Monoclinic CoNiPbS4 from first principles

This crystal was built from CoNiSnS4 (Cm; itself made from FeTi2S4 by substitution) by replacing Sn by Pb.

Method
VASP relaxed the cell in PBEsol, with PBE PAW potentials (S, Co, Ni, Pb_d), a 500 eV cutoff, Gaussian smearing of 0.1 eV. That geometry also served for r2SCAN (VASP). A copy was also relaxed with the machine-learned potential MACE-MPA-0.

Computing times, on virtual CPUs of a shared server
Method | k-points | One run
PBEsol (VASP) | 11×7×11 | 2.3 min on 8 CPUs
r2SCAN (VASP) | 11×7×11 | 7.5 min on 8 CPUs
MACE-MPA-0 | n/a | under 1 s on 1 CPU
One run is the wall time to compute the 7-atom cell from scratch, at fixed geometry with those k-points, plus any analysis of its bands, orbitals and charges, which differs between methods.

A machine-learned potential finds that this structure, once disturbed, distorts and gains at least 28 meV per atom. The density of states is a broadened average over interpolated bands, and can be 20% or more from the value at the Fermi level itself. The properties listed below are for a state with no moment on Co or Ni. The formation energy's elemental references include the S8 molecule.

Structure
The crystal is monoclinic (Cm). Its primitive cell in extended XYZ format, in Å:
7
Lattice="0 3.5448 0 -2.0672 0 6.257 5.7407 -1.7724 0.4705" pbc="T T T"
S -0.499 0 5.758
S 3.733 1.772 1.216
S 0.794 1.772 2.058
S 3.113 0 3.727
Co 2.412 0 1.585
Ni 0.051 0 1.079
Pb 1.415 1.772 4.759

Properties
Property | PBEsol | MACE-MPA-0 | r2SCAN
Formation energy (eV/atom) | −0.269 | −0.224 | n/a
Volume per atom (Å³) | 18.68 | 19.73 | n/a
Density of states at E_F (states/eV per atom) | 0.56 | n/a | 0.49

It has no band gap in PBEsol, and the states at the Fermi level are mainly S p, Co d and Ni d.

Stability
At 0 K, MACE-MPA-0 finds it unstable against strain.